Relaxed structures: MnAl6

In MnAl6, one Mn atom in 4 was replaced by Ti, Co or Ru. All runs used one cell of 28 atoms, in which the atoms and the lattice relaxed.

MnAl6 (Cmcm), relaxed in PBEsol (VASP):
{"group": "Cmcm", "cell": {"a": 7.486, "b": 6.421, "c": 8.75}, "sites": [["Al", "8e", 0.1733, 0.5, 0], ["Al", "8f", 0, 0.1417, 0.0999], ["Al", "8g", 0.1827, 0.2137, 0.75], ["Mn", "4c", 0, 0.4572, 0.25]]}

MnAl6 (Cmcm), relaxed in SCAN (VASP):
{"group": "Cmcm", "cell": {"a": 7.487, "b": 6.395, "c": 8.703}, "sites": [["Al", "8e", 0.1734, 0.5, 0], ["Al", "8f", 0, 0.1427, 0.099], ["Al", "8g", 0.1827, 0.2142, 0.75], ["Mn", "4c", 0, 0.458, 0.25]]}

Ti substituting for Mn in MnAl6 (Cmcm), 1 in 4, relaxed in PBEsol (VASP):
{"group": "Imm2", "cell": {"a": 7.581, "b": 17.752, "c": 6.474}, "sites": [["Al", "4c", 0.1781, 0, 0.2198], ["Al", "4c", 0.1986, 0.5, 0.2021], ["Al", "4d", 0, 0.0737, 0.8647], ["Al", "4d", 0, 0.1788, 0.1341], ["Al", "4d", 0, 0.3275, 0.1501], ["Al", "4d", 0, 0.4219, 0.8608], ["Al", "8e", 0.1709, 0.1263, 0.4996], ["Al", "8e", 0.1756, 0.3705, 0.503], ["Al", "8e", 0.1822, 0.2488, 0.7854], ["Mn", "2a", 0, 0, 0.5445], ["Mn", "4d", 0, 0.2478, 0.455], ["Ti", "2b", 0, 0.5, 0.5304]]}

Ti substituting for Mn in MnAl6 (Cmcm), 1 in 4, relaxed in SCAN (VASP):
{"group": "Imm2", "cell": {"a": 7.603, "b": 17.663, "c": 6.43}, "sites": [["Al", "4c", 0.1772, 0, 0.2184], ["Al", "4c", 0.203, 0.5, 0.2007], ["Al", "4d", 0, 0.0745, 0.8631], ["Al", "4d", 0, 0.1792, 0.135], ["Al", "4d", 0, 0.3295, 0.1545], ["Al", "4d", 0, 0.4211, 0.8584], ["Al", "8e", 0.171, 0.1266, 0.4977], ["Al", "8e", 0.1765, 0.3704, 0.5058], ["Al", "8e", 0.1824, 0.2484, 0.7858], ["Mn", "2a", 0, 0, 0.5423], ["Mn", "4d", 0, 0.2482, 0.4576], ["Ti", "2b", 0, 0.5, 0.5253]]}

Co substituting for Mn in MnAl6 (Cmcm), 1 in 4, relaxed in PBEsol (VASP):
{"group": "Imm2", "cell": {"a": 7.452, "b": 17.468, "c": 6.424}, "sites": [["Al", "4c", 0.1819, 0, 0.213], ["Al", "4c", 0.183, 0.5, 0.2105], ["Al", "4d", 0, 0.0747, 0.8576], ["Al", "4d", 0, 0.1765, 0.1428], ["Al", "4d", 0, 0.3269, 0.1475], ["Al", "4d", 0, 0.4237, 0.8532], ["Al", "8e", 0.1747, 0.1245, 0.4993], ["Al", "8e", 0.1757, 0.3747, 0.4994], ["Al", "8e", 0.1823, 0.251, 0.7885], ["Co", "2b", 0, 0.5, 0.5401], ["Mn", "2a", 0, 0, 0.5409], ["Mn", "4d", 0, 0.2499, 0.4606]]}

Co substituting for Mn in MnAl6 (Cmcm), 1 in 4, relaxed in SCAN (VASP):
{"group": "Imm2", "cell": {"a": 7.446, "b": 17.37, "c": 6.41}, "sites": [["Al", "4c", 0.1815, 0, 0.7862], ["Al", "4c", 0.1825, 0.5, 0.7885], ["Al", "4d", 0, 0.0753, 0.1438], ["Al", "4d", 0, 0.1755, 0.8554], ["Al", "4d", 0, 0.3269, 0.8524], ["Al", "4d", 0, 0.4234, 0.1464], ["Al", "8e", 0.1748, 0.1246, 0.5004], ["Al", "8e", 0.1754, 0.3745, 0.5013], ["Al", "8e", 0.1822, 0.2509, 0.2127], ["Co", "2b", 0, 0.5, 0.4589], ["Mn", "2a", 0, 0, 0.4591], ["Mn", "4d", 0, 0.2499, 0.5397]]}

Ru substituting for Mn in MnAl6 (Cmcm), 1 in 4, relaxed in PBEsol (VASP):
{"group": "Imm2", "cell": {"a": 7.488, "b": 17.579, "c": 6.447}, "sites": [["Al", "4c", 0.1797, 0, 0.2155], ["Al", "4c", 0.1852, 0.5, 0.2048], ["Al", "4d", 0, 0.0749, 0.8568], ["Al", "4d", 0, 0.174, 0.1443], ["Al", "4d", 0, 0.3234, 0.144], ["Al", "4d", 0, 0.4231, 0.8626], ["Al", "8e", 0.1738, 0.1252, 0.5014], ["Al", "8e", 0.1761, 0.3729, 0.4978], ["Al", "8e", 0.1823, 0.251, 0.7866], ["Mn", "2a", 0, 0, 0.542], ["Mn", "4d", 0, 0.2494, 0.4588], ["Ru", "2b", 0, 0.5, 0.5411]]}

Ru substituting for Mn in MnAl6 (Cmcm), 1 in 4, relaxed in SCAN (VASP):
{"group": "Imm2", "cell": {"a": 7.483, "b": 17.49, "c": 6.425}, "sites": [["Al", "4c", 0.1796, 0, 0.216], ["Al", "4c", 0.1853, 0.5, 0.2061], ["Al", "4d", 0, 0.0754, 0.8558], ["Al", "4d", 0, 0.1736, 0.1451], ["Al", "4d", 0, 0.3238, 0.1449], ["Al", "4d", 0, 0.4227, 0.8626], ["Al", "8e", 0.1739, 0.1252, 0.501], ["Al", "8e", 0.1762, 0.3728, 0.4978], ["Al", "8e", 0.1821, 0.2509, 0.7858], ["Mn", "2a", 0, 0, 0.5417], ["Mn", "4d", 0, 0.2496, 0.4588], ["Ru", "2b", 0, 0.5, 0.5414]]}
